Computed properties of Mn2FePd9 (P-3m1)

Mn2FePd9 was derived from Mn2FeNi9 (P-3m1; itself made from MnNi3 by substitution) by replacing Ni by Pd.

How was it computed?
We optimised the atoms and lattice with plane-wave r2SCAN, keeping the symmetry. For comparison we relaxed it with the hybrid HSE06 and PBEsol.

Computing times, on virtual CPUs of a shared AMD EPYC server
Method | k-points | One run
r2SCAN | 8×8×6 | 1.7 min on 2 CPUs
PBEsol | 8×8×6 | 2.1 min on 1 CPU
r2SCAN+rVV10 | 8×8×6 | 65 s on 2 CPUs
HSE06 | 8×8×6 | 1.9 min on 16 CPUs
HISS | 8×8×6 | 3.2 min on 16 CPUs
PBEsol+DMFT (w2dynamics) | 8×8×6 | not given
One run is the wall time to compute the 12-atom cell from scratch, at fixed geometry with those k-points, plus any analysis of its bands, orbitals and charges, which differs between methods. DMFT's k-points and times are for primitive cells, which can have fewer atoms, and one run covers its bands and all the iterations of its loop.

The formation energy's elemental references include antiferromagnetic fcc Mn. HSE06 tends to make a metal's bands too wide and its moments too large, so a GGA is often nearer to measurement. The density of states is a broadened average over interpolated bands, and can be 20% or more from the value at the Fermi level itself. Bulk Mn2FePd9 was computed with parallel spins. At its relaxed geometry under PBEsol, the lower of two antiparallel starts ends about 65 meV per magnetic atom higher, and no other order was tried.

What does the calculation predict?
Property | r2SCAN | HSE06 | PBEsol
Formation energy (eV/atom) | −0.309 | −0.465 | −0.155
Spin moment per atom (μB) | 1.20 | 1.22 | 1.11
Volume per atom (Å³) | 14.67 | 14.87 | 14.19
Density of states within 0.4 eV of E_F (states/eV per atom) | 0.68 | 0.48 | 0.89

It has no band gap in r2SCAN, and the states at the Fermi level are mainly Pd d. It has none in HSE06 or HISS either. Dynamical mean-field theory (PBEsol+DMFT in w2dynamics; U = 6.6 eV and J = 0.82 eV on Fe d; U = 6 eV and J = 0.76 eV on Mn d; U = 5.1 eV and J = 0.7 eV on Pd d) describes the paramagnet at 600 K. Such results depend on U and J. The paramagnet is a metal whose carriers scatter off the localised d electrons of Mn, so no mass enhancement is given. It has unscreened d moments of up to 4.1 μB.

What is known of its stability?
At 0 K, the machine-learned potential PET-OMat-S finds no imaginary vibration at the zone centre.

Where are the atoms?
The crystal is trigonal (P-3m1). Its primitive cell in POSCAR format:
Mn2FePd9
1.0
5.4946 0 0
-2.7473 4.7585 0
0 0 6.7324
Mn Fe Pd
2 1 9
Direct
0.6667 0.3333 0.3353
0.3333 0.6667 0.6647
0 0 0
0.6689 0.8344 0.3306
0.1656 0.3311 0.3306
0.1656 0.8344 0.3306
0.3311 0.1656 0.6694
0.8344 0.6689 0.6694
0.8344 0.1656 0.6694
0 0.5 0
0.5 0 0
0.5 0.5 0